Hexagonal GaBP2 from first principles

The starting structure is that of BN (P6_3/mmc), with N replaced by P and half of the B replaced by Ga in one ordered arrangement.

The geometry is from rev-vdW-DF2 (VASP, 520 eV cutoff) under symmetry constraints. Single-point runs followed with the hybrid PBE0@PBE (GPAW) and r2SCAN (VASP).

Computing times, on virtual CPUs of a shared server
Method | k-points | One run
rev-vdW-DF2 (VASP) | 12×12×5 | not given
r2SCAN (VASP) | 12×12×5 | not given
PBE0@PBE (GPAW) | 7×7×3 | 79 s on 2 CPUs
One run is the wall time to compute the 4-atom cell from scratch, at fixed geometry with those k-points, plus any analysis of its bands, orbitals and charges, which differs between methods.

A machine-learned potential finds that this structure, once disturbed, distorts and gains at least 582 meV per atom. The PBE0@PBE k-mesh misses a band edge, which was reached by a step of 0.60 eV along the rev-vdW-DF2 bands. The formation energy's elemental references include orthorhombic P.

Band gap (eV): rev-vdW-DF2 gives 0.10, PBE0@PBE gives 1.19, r2SCAN gives 0.28
Formation energy (eV/atom): rev-vdW-DF2 gives 0.464
Volume per atom (Å³): rev-vdW-DF2 gives 20.44

In rev-vdW-DF2 it is unstable against its elements.

The crystal is hexagonal (P-6m2). Its primitive cell in fractional coordinates:
a, b, c = 3.617, 3.617, 7.215 Å; α, β, γ = 90°, 90°, 120°
B 0 0 0.5
P 0.6667 0.3333 0
P 0.3333 0.6667 0.5
Ga 0 0 0

Ga has 3 P at 2.09 Å; B has 3 P at 2.09 Å.